Magnetic moments of MgPr2Ni2 (P4/mbm)

The starting structure is Materials Project mp-2926.

VASP relaxed the atoms and the lattice in PBE, with PBE PAW potentials (Mg, Ni_pv, Pr_3), a 520 eV cutoff, Gaussian smearing of 0.1 eV and 4×4×7 k-points along the computed cell's own vectors. The spins are collinear and spin–orbit coupling is left out, so no moment has an orbital part. An atom's moment is the part within a sphere round it, so the atoms' moments needn't add up to the cell's.

Computing times, on virtual CPUs of a shared Intel Xeon server
Method | k-points | Work | Runs | Total CPU time
PBE (VASP) | 4×4×7 | 1 cell of 10 atoms, relaxed | 6 | 8 h
A total includes any relaxation, mostly from another method's geometry, and further runs for band edges, spin states, other properties or references, whose cells and meshes can differ.

The 4f electrons of Pr are frozen in the core, as in Pr³⁺, so no computed moment includes theirs. By Hund's rules the free ion has 3.2 μB, from spin and orbit together, and a crystal's field can lower that. The PBE formation energy is against the pure elements, each relaxed by the same method, and has no fitted corrections. In a test on known compounds, such values lay typically 0.05 eV per atom from measured enthalpies, and over 0.18 in one case of ten. It doesn't show whether the crystal is stable against other compounds.

The crystal is tetragonal (P4/mbm). Its 10-atom cell in POSCAR format:
MgPr2Ni2
1.0
7.5232 0 0
0 7.5232 0
0 0 3.9151
Mg Ni Pr
2 4 4
Direct
0 0 0
0.5 0.5 0
0.3815 0.8815 0
0.1185 0.3815 0
0.8815 0.6185 0
0.6185 0.1185 0
0.1746 0.6746 0.5
0.3254 0.1746 0.5
0.6746 0.8254 0.5
0.8254 0.3254 0.5

Spin moments in μB, without the 4f electrons of Pr, in the same order of atoms:
PBE: 0.00 0.00 0.00 0.00 0.00 0.00 0.00 0.00 0.00 0.00

Property | Method and value
Net spin moment of the 10-atom cell, without the 4f electrons of Pr | PBE gives 0.00 μB
Formation energy | PBE gives −0.286 eV/atom
Volume | PBE gives 22.16 Å³ per atom

In PBE the state given has no atom with a moment of 0.1 μB or more, and no gap or one of under 0.1 eV. Its spins started with sizes of 1.5 μB on Ni. The crystal was first relaxed from a start with parallel spins, and two other patterns of signs were then tried at that geometry. Both ended with much the same moments as the first. An order that wasn't tried may lie lower. The relaxation kept the symmetry of the atoms and their starting spins. Any distortions of under 0.02 Å were then averaged out.

The measured lattice constant a is 7.544 Å (Hoffmann et al., 2000), while PBE gives 7.523 Å. The measured lattice constant c is 3.852 Å (Hoffmann et al., 2000), while PBE gives 3.915 Å.